Tetragonal Si5GeSn4 from first principles

The starting structure is that of Si (Fd-3m), with 1/10 of the Si replaced by Ge and 2/5 of the Si replaced by Sn in one ordered arrangement.

How was it computed?
HSE06: hybrid DFT (our DFT code), gave the structure
r2SCAN: meta-GGA DFT (our DFT code), relaxed for itself
PBEsol0+SOC: hybrid DFT (our DFT code), relaxed for itself

Computing times, on virtual CPUs of a shared AMD EPYC server
Method | k-points | One run
HSE06 (our DFT code) | 6×6×6 | 48 s on 8 CPUs
r2SCAN (our DFT code) | 6×6×6 | 69 s on 1 CPU
SCAN (VASP) | 6×6×6 | not given
TASK (VASP) | 6×6×6 | not given
PBEsol0+SOC (our DFT code) | 4×4×4 | 4.9 min on 16 CPUs
One run is the wall time to compute the 10-atom cell from scratch, at fixed geometry with those k-points, plus any analysis of its bands, orbitals and charges, which differs between methods. Semilocal runs correct the energies, forces and stresses of PBEsol0+SOC (our DFT code) for a coarse k-mesh, and a single run's time leaves them out.

PBEsol0 is a global hybrid on PBEsol.

Where are the atoms?
The crystal is tetragonal (I-4m2). Its primitive cell in extended XYZ format, in Å:
10
Lattice="0 -4.1859 0 -4.1859 0 0 2.093 -2.093 -14.7965" pbc="T T T"
Si 0 -2.093 -4.361
Si -2.093 -4.186 -7.398
Si 0 -2.093 -10.435
Si -2.093 -4.186 -13.476
Si -2.093 -4.186 -1.321
Ge -2.093 -2.093 0
Sn 0 -4.186 -2.844
Sn -2.093 -2.093 -5.88
Sn 0 -4.186 -8.917
Sn -2.093 -2.093 -11.952

What does the calculation predict?
Band gap (eV): HSE06 gives 0.79, r2SCAN gives 0.47, PBEsol0+SOC gives 1.28
Formation energy (eV/atom): HSE06 gives 0.149, r2SCAN gives 0.149
Volume per atom (Å³): HSE06 gives 25.93, r2SCAN gives 26.01, PBEsol0+SOC gives 25.26
Harmonic-mean electron mass (m_e): r2SCAN gives 0.112

In HSE06 the gap is direct.

What is known of its stability?
At 0 K, HSE06 finds no imaginary vibration at the zone centre. In HSE06 it is unstable against its elements.